Relaxed structures: NaLiNb2O6

Biaxial strain was applied to NaLiNb2O6 in the (11-20) plane. Positive strain is tensile. Indices refer to the conventional cell of the ordered crystal (R3). The atoms and the rest of the lattice relaxed, so that the only stress is the imposed one.

NaLiNb2O6 (R3), -2% biaxial strain in the (11-20) plane, relaxed in PBEsol (Quantum ESPRESSO):
10
Lattice="3.9126 -2.7202 2.7202 0.2784 -5.4229 0.0166 3.9068 -2.7037 -2.6957" pbc="T T T"
O 4.56 -6.726 -1.501
O 4.516 -3.912 -1.039
O 2.272 -5.619 -0.568
Li 5.808 -7.767 0.004
Nb 0.316 -5.432 -0.005
Nb 4.066 -5.384 0.029
Na 1.935 -2.593 -0.015
O 6.03 -5.682 0.473
O 3.971 -7.187 1.137
O 3.702 -4.544 1.689

NaLiNb2O6 (R3), -1% biaxial strain in the (11-20) plane, relaxed in PBEsol (Quantum ESPRESSO):
10
Lattice="3.9516 -2.7435 2.6952 0.2813 -5.4782 0.0079 3.9475 -2.7358 -2.6816" pbc="T T T"
O 4.611 -6.81 -1.501
O 4.555 -3.97 -1.05
O 2.3 -5.671 -0.568
Li 5.853 -7.836 0.004
Nb 0.309 -5.494 -0.002
Nb 4.092 -5.45 0.015
Na 1.95 -2.611 -0.007
O 6.099 -5.722 0.442
O 4.032 -7.256 1.111
O 3.753 -4.583 1.662

NaLiNb2O6 (R3), +1% biaxial strain in the (11-20) plane, relaxed in PBEsol (Quantum ESPRESSO):
10
Lattice="4.0268 -2.7903 2.6464 0.287 -5.5889 -0.01 4.032 -2.7997 -2.6638" pbc="T T T"
Nb 4.041 -2.829 -2.654
O 4.712 -6.983 -1.505
O 4.635 -4.096 -1.087
O 2.359 -5.775 -0.572
Li 5.942 -7.955 -0.002
Nb 4.145 -5.581 -0.017
Na 1.977 -2.65 0.005
O 6.243 -5.822 0.382
O 4.143 -7.39 1.063
O 3.86 -4.654 1.598

NaLiNb2O6 (R3), +2% biaxial strain in the (11-20) plane, relaxed in PBEsol (Quantum ESPRESSO):
10
Lattice="4.0633 -2.8107 2.6199 0.2898 -5.6443 -0.0255 4.0753 -2.8347 -2.6627" pbc="T T T"
Nb 4.077 -2.868 -2.64
O 4.761 -7.074 -1.52
O 4.673 -4.169 -1.124
O 2.389 -5.83 -0.585
Li 5.993 -7.997 -0.004
Nb 4.171 -5.646 -0.038
Na 1.991 -2.67 0.007
O 6.317 -5.879 0.346
O 4.195 -7.455 1.031
O 3.911 -4.685 1.553

NaLiNb2O6 (R3), +2% biaxial strain in the (11-20) plane, other dimensions held, relaxed in PBEsol (Quantum ESPRESSO):
10
Lattice="4.0693 -2.8227 2.6697 0.2898 -5.6443 0 4.0693 -2.8227 -2.6697" pbc="T T T"
Nb 4.073 -2.852 -2.663
O 4.752 -7.075 -1.482
O 4.647 -4.17 -1.106
O 2.389 -5.835 -0.526
Li 5.983 -7.99 0.029
Nb 4.182 -5.636 -0.01
Na 1.994 -2.676 0.012
O 6.316 -5.883 0.38
O 4.205 -7.461 1.103
O 3.932 -4.686 1.595
